Relaxed structures: Ge5SiN8

The amount of Al in Ge5SiN8 was varied, by putting it in place of one Ge atom (site 3 of 5) in cells of 28 and 14 atoms. In each cell the atoms and the lattice relaxed.

Al substituting for Ge (site 3 of 5) in Ge5SiN8 (Pm), 10% Al, relaxed in PBEsol (Quantum ESPRESSO):
28
Lattice="0 -6.0953 0 8.0159 0 0.0199 -3.9907 -3.0476 6.9194" pbc="T T T"
N 2.518 -4.572 0.196
N 2.518 -1.523 0.196
Ge 2.528 -6.095 1.227
Ge 2.542 -3.048 1.214
Al 5.766 -6.095 1.646
Ge 5.802 -3.048 1.653
N 6.681 -4.564 2.132
N 6.681 -1.531 2.132
N 4.013 -6.095 2.31
N 4.04 -3.048 2.312
N 1.038 -6.095 2.354
N 1.078 -3.048 2.372
Si 0.239 -4.567 2.81
Si 0.239 -1.529 2.81
Ge 3.754 -6.095 4.115
Ge 3.76 -3.048 4.134
N 0.019 -7.61 4.549
N 0.019 -4.58 4.549
N 2.909 -7.619 4.647
N 2.909 -4.572 4.647
N -2.565 -6.095 4.811
N -2.557 -3.048 4.813
Ge -1.67 -7.616 5.274
Ge -1.67 -4.575 5.274
Ge 1.428 -7.632 5.743
Ge 1.428 -4.559 5.743
N 1.452 -6.095 6.746
N 1.456 -3.048 6.738

Al substituting for Ge (site 3 of 5) in Ge5SiN8 (Pm), 20% Al, relaxed in PBEsol (Quantum ESPRESSO):
14
Lattice="0 -3.0471 0 -8.0562 0 -0.0038 4.0244 0 -6.9198" pbc="T T T"
N -1.504 -1.524 -6.736
Ge -1.493 0 -5.703
Al 1.771 0 -5.274
N 2.669 -1.524 -4.782
N -2.98 0 -4.572
N -0.002 0 -4.623
Si -3.819 -1.524 -4.13
Ge -0.262 0 -2.814
N -4.014 -1.524 -2.381
N -1.107 -1.524 -2.282
N -6.606 0 -2.124
Ge -5.708 -1.524 -1.663
Ge -2.594 -1.524 -1.185
N -2.573 0 -0.196
